Tetragonal W8CoNi from first principles

W8CoNi was modelled from Fe4Ni (I4/m) by replacing Fe by W, then making a 2 + 2 superlattice of Ni and Co (001) planes.

We optimised the atoms and lattice with plane-wave PBEsol in VASP, keeping the symmetry. For comparison we relaxed it with the machine-learned potential PET-OMat-S.

Computing times, on virtual CPUs of a shared Intel Xeon server
Method | k-points | One run
PBEsol (VASP) | 5×5×5 | not given
PET-OMat-S | n/a | under 1 s on 1 CPU
PBEsol+DMFT (w2dynamics) | 6×6×6 | 22 min on 16 CPUs
One run is the wall time to compute the 20-atom cell from scratch, at fixed geometry with those k-points, plus any analysis of its bands, orbitals and charges, which differs between methods. DMFT's k-points and times are for primitive cells, which can have fewer atoms, and one run covers its bands and all the iterations of its loop.

The spins were started parallel, and another order may lie lower. The k-mesh alone can make changes of about 3% in the density of states, so its trend here is hardly resolved.

The crystal is tetragonal (P4/n). Its primitive cell in POSCAR format:
W8CoNi
1.0
0 0 6.344
6.8385 0 0
0 6.8385 0
W Co Ni
16 2 2
Direct
0.0005 0.7968 0.6012
0.2495 0.2968 0.1012
0.4993 0.7982 0.6018
0.7507 0.2982 0.1018
0.0005 0.2032 0.3988
0.2495 0.7032 0.8988
0.4993 0.2018 0.3982
0.7507 0.7018 0.8982
0.0005 0.3988 0.7968
0.2495 0.8988 0.2968
0.4993 0.3982 0.7982
0.7507 0.8982 0.2982
0.0005 0.6012 0.2032
0.2495 0.1012 0.7032
0.4993 0.6018 0.2018
0.7507 0.1018 0.7018
0.9974 0 0
0.2526 0.5 0.5
0.504 0 0
0.746 0.5 0.5

Formation energy (eV/atom): PBEsol gives 0.206, PET-OMat-S gives 0.199
Spin moment per atom (μB): PBEsol gives 0.17
Volume per atom (Å³): PBEsol gives 14.83, PET-OMat-S gives 15.25
Bulk modulus (GPa): PET-OMat-S gives 260

It has no band gap in PBEsol. Dynamical mean-field theory (PBEsol+DMFT in w2dynamics; U = 7.3 eV and J = 0.88 eV on Co d; U = 8.5 eV and J = 0.93 eV on Ni d) describes the paramagnet at 600 K. Such results depend on U and J. The paramagnet is a metal whose quasiparticles are damped, so its mass enhancement is rough. It has a mass enhancement of 1.5 and unscreened d moments of up to 0.9 μB.

At 0 K, PET-OMat-S finds no imaginary vibration at the zone centre. In PBEsol it is unstable against its elements.